Relaxed structures: LaFeSi

One point defect at a time was put into LaFeSi: Si vacancy; Fe vacancy; C interstitial. The perfect cell has 24 atoms. Its lattice was held, and the atoms relaxed.

LaFeSi (P4/nmm), relaxed in PBE (Quantum ESPRESSO):
{"group": "P4/nmm", "origin": 2, "cell": {"a": 4.091, "c": 7.226}, "sites": [["Fe", "2a", 0.25, 0.75, 0], ["La", "2c", 0.25, 0.25, 0.6919], ["Si", "2c", 0.25, 0.25, 0.1536]]}

A neutral Si vacancy in LaFeSi (P4/nmm), 24-atom cell, spin-polarized, relaxed in PBE (Quantum ESPRESSO):
{"group": "I4mm", "cell": {"a": 8.181, "c": 14.452}, "sites": [["Fe", "8d", 0, 0.2476, 0.5009], ["Fe", "8d", 0, 0.2477, 0.0012], ["La", "2a", 0, 0, 0.351], ["La", "2a", 0, 0, 0.8459], ["La", "4b", 0, 0.5, 0.3469], ["La", "8c", 0.2438, 0.2438, 0.148], ["Si", "2a", 0, 0, 0.582], ["Si", "4b", 0, 0.5, 0.0747], ["Si", "8c", 0.2498, 0.2498, 0.9252]]}

A neutral Fe vacancy in LaFeSi (P4/nmm), 24-atom cell, relaxed in PBE (Quantum ESPRESSO):
{"group": "I-4m2", "cell": {"a": 8.181, "c": 14.452}, "sites": [["Fe", "2b", 0, 0, 0.5], ["Fe", "4f", 0, 0.5, 0.0005], ["Fe", "8g", 0.2457, 0.2457, 0.5], ["La", "8i", 0, 0.2463, 0.153], ["La", "8i", 0, 0.2541, 0.6529], ["Si", "8i", 0, 0.2443, 0.9319], ["Si", "8i", 0, 0.2481, 0.4202]]}

A neutral C interstitial in LaFeSi (P4/nmm), 24-atom cell, relaxed in PBE (Quantum ESPRESSO):
{"group": "I4mm", "cell": {"a": 8.181, "c": 14.452}, "sites": [["C", "2a", 0, 0, 0.6758], ["Fe", "8d", 0, 0.2501, 0.9917], ["Fe", "8d", 0, 0.2549, 0.4834], ["La", "2a", 0, 0, 0.331], ["La", "2a", 0, 0, 0.8406], ["La", "4b", 0, 0.5, 0.3358], ["La", "8c", 0.2375, 0.2375, 0.6464], ["Si", "2a", 0, 0, 0.0707], ["Si", "2a", 0, 0, 0.5496], ["Si", "4b", 0, 0.5, 0.0654], ["Si", "8c", 0.2485, 0.2485, 0.912]]}
